Relaxed structures: Ti4CoS8

In Ti4CoS8, every S atom was replaced by O or Se. Each began in the structure of Ti4CoS8, and the atoms and the lattice relaxed within its symmetry.

Ti4CoS8 (C2/m), spin-polarized, relaxed in PBEsol:
{"group": "C2/m", "cell": {"a": 10.96, "b": 6.674, "c": 7.893, "beta": 133.34}, "sites": [["Co", "2a", 0, 0, 0], ["S", "4i", 0.0406, 0, 0.3265], ["S", "4i", 0.0519, 0.5, 0.3339], ["S", "8j", 0.1995, 0.2451, 0.1674], ["Ti", "4h", 0, 0.2587, 0.5], ["Ti", "4i", 0.2407, 0.5, 0.9956]]}

Ti4CoS8 (C2/m), spin-polarized, relaxed in r2SCAN (doubtful):
{"group": "C2/m", "cell": {"a": 11.381, "b": 6.832, "c": 8.177, "beta": 133.76}, "sites": [["Co", "2a", 0, 0, 0], ["S", "4i", 0.0359, 0, 0.3289], ["S", "4i", 0.0438, 0.5, 0.334], ["S", "8j", 0.2067, 0.2464, 0.167], ["Ti", "4h", 0, 0.2581, 0.5], ["Ti", "4i", 0.2436, 0.5, 0.995]]}

Ti4CoO8 (C2/m), spin-polarized, relaxed in r2SCAN:
{"group": "C2/m", "cell": {"a": 9.431, "b": 5.933, "c": 6.927, "beta": 132.07}, "sites": [["Co", "2a", 0, 0, 0], ["O", "4i", 0.0059, 0, 0.3159], ["O", "4i", 0.0314, 0.5, 0.3397], ["O", "8j", 0.2226, 0.2353, 0.1645], ["Ti", "4h", 0, 0.2508, 0.5], ["Ti", "4i", 0.2178, 0.5, 0.9994]]}

Ti4CoSe8 (C2/m), held on the lattice of Ti4CoS8, relaxed in PBEsol:
{"group": "C2/m", "cell": {"a": 10.96, "b": 6.674, "c": 7.892, "beta": 133.34}, "sites": [["Co", "2a", 0, 0, 0], ["Se", "4i", 0.0573, 0, 0.3408], ["Se", "4i", 0.061, 0.5, 0.3297], ["Se", "8j", 0.1943, 0.2566, 0.1729], ["Ti", "4h", 0, 0.2621, 0.5], ["Ti", "4i", 0.2459, 0.5, 0.9943]]}

Ti4CoSe8 (C2/m), held on the lattice of Ti4CoS8, relaxed in r2SCAN:
{"group": "C2/m", "cell": {"a": 11.381, "b": 6.832, "c": 8.178, "beta": 133.77}, "sites": [["Co", "2a", 0, 0, 0], ["Se", "4i", 0.0481, 0, 0.3334], ["Se", "4i", 0.0556, 0.5, 0.3327], ["Se", "8j", 0.1976, 0.252, 0.1698], ["Ti", "4h", 0, 0.2613, 0.5], ["Ti", "4i", 0.2438, 0.5, 0.9937]]}
